Relaxed structures: Na2TlNbO4

Films of Na2TlNbO4 with (100) faces were cut to different thicknesses. Each has the bulk's composition, and bare surfaces. Indices refer to the conventional cell of the ordered crystal (I-42m). The in-plane lattice was held at the bulk's, and all atoms relaxed.

The (100) surface of Na2TlNbO4 (I-42m), 5.9 Å film, relaxed in PBEsol (GPAW):
16
Lattice="5.8789 0 0 0 7.5359 0 0 0 18.088" pbc="T T F"
O 3.693 1.335 6.645
O 2.186 6.201 6.645
Tl 2.939 3.768 7.217
Nb 2.939 0 7.617
Na 5.57 1.633 7.885
Na 0.309 5.903 7.885
O 1.58 0.682 8.712
O 4.299 6.854 8.712
O 4.519 3.086 9.376
O 1.36 4.45 9.376
Na 2.63 2.135 10.203
Na 3.248 5.401 10.203
Nb 0 3.768 10.471
Tl 0 0 10.871
O 0.754 2.433 11.443
O 5.125 5.103 11.443

The (100) surface of Na2TlNbO4 (I-42m), 8.8 Å film, relaxed in PBEsol (GPAW):
24
Lattice="5.8789 0 0 0 7.5359 0 0 0 21.0274" pbc="T T F"
O 3.901 1.185 6.622
O 1.978 6.351 6.622
Nb 2.939 0 7.598
Na 5.781 1.724 7.624
Tl 2.939 3.768 7.63
Na 0.098 5.812 7.624
O 1.777 1.022 8.671
O 4.102 6.514 8.671
O 4.778 2.76 9.425
O 1.1 4.776 9.425
Tl 0 0 10.514
Na 2.939 1.833 10.514
Nb 0 3.768 10.514
Na 2.939 5.703 10.514
O 1.1 2.76 11.602
O 4.778 4.776 11.602
O 4.102 1.022 12.357
O 1.777 6.514 12.357
Nb 2.939 0 13.43
Na 0.098 1.724 13.404
Tl 2.939 3.768 13.398
Na 5.781 5.812 13.404
O 1.978 1.185 14.406
O 3.901 6.351 14.406

The (100) surface of Na2TlNbO4 (I-42m), 11.8 Å film, relaxed in PBEsol (GPAW):
32
Lattice="5.8789 0 0 0 7.5359 0 0 0 23.9669" pbc="T T F"
O 3.758 1.303 6.636
O 2.121 6.233 6.636
Tl 2.939 3.768 7.443
Nb 2.939 0 7.603
Na 5.658 1.676 7.75
Na 0.221 5.86 7.75
O 1.646 0.812 8.692
O 4.233 6.724 8.692
O 4.65 2.91 9.417
O 1.229 4.626 9.417
Na 2.832 1.879 10.437
Na 3.047 5.657 10.437
Nb 0 3.768 10.503
Tl 0 0 10.686
O 0.914 2.58 11.57
O 4.965 4.956 11.57
O 3.853 1.188 12.397
O 2.026 6.348 12.397
Tl 2.939 3.768 13.281
Nb 2.939 0 13.464
Na 5.772 1.889 13.53
Na 0.107 5.647 13.53
O 1.71 0.858 14.55
O 4.168 6.678 14.55
O 4.585 2.956 15.275
O 1.294 4.58 15.275
Na 2.719 2.092 16.217
Na 3.16 5.444 16.217
Nb 0 3.768 16.363
Tl 0 0 16.524
O 0.819 2.465 17.33
O 5.06 5.071 17.33

The (100) surface of Na2TlNbO4 (I-42m), 14.7 Å film, relaxed in PBEsol (GPAW):
40
Lattice="5.8789 0 0 0 7.5359 0 0 0 26.9063" pbc="T T F"
O 3.819 1.258 6.62
O 2.06 6.278 6.62
Tl 2.939 3.768 7.527
Nb 2.939 0 7.591
Na 5.719 1.702 7.668
Na 0.16 5.834 7.668
O 1.703 0.911 8.673
O 4.176 6.625 8.673
O 4.717 2.819 9.408
O 1.162 4.717 9.408
Na 2.893 1.852 10.477
Nb 0 3.768 10.492
Na 2.986 5.684 10.477
Tl 0 0 10.581
O 1.021 2.674 11.566
O 4.858 4.862 11.566
O 3.994 1.069 12.381
O 1.885 6.467 12.381
Nb 2.939 0 13.453
Na 0 1.872 13.453
Tl 2.939 3.768 13.453
Na 0 5.664 13.453
O 1.885 1.069 14.526
O 3.994 6.467 14.526
O 4.858 2.674 15.34
O 1.021 4.862 15.34
Tl 0 0 16.325
Na 2.986 1.852 16.429
Nb 0 3.768 16.414
Na 2.893 5.684 16.429
O 1.162 2.819 17.498
O 4.717 4.717 17.498
O 4.176 0.911 18.233
O 1.703 6.625 18.233
Na 0.16 1.702 19.239
Na 5.719 5.834 19.239
Nb 2.939 0 19.315
Tl 2.939 3.768 19.379
O 2.06 1.258 20.286
O 3.819 6.278 20.286
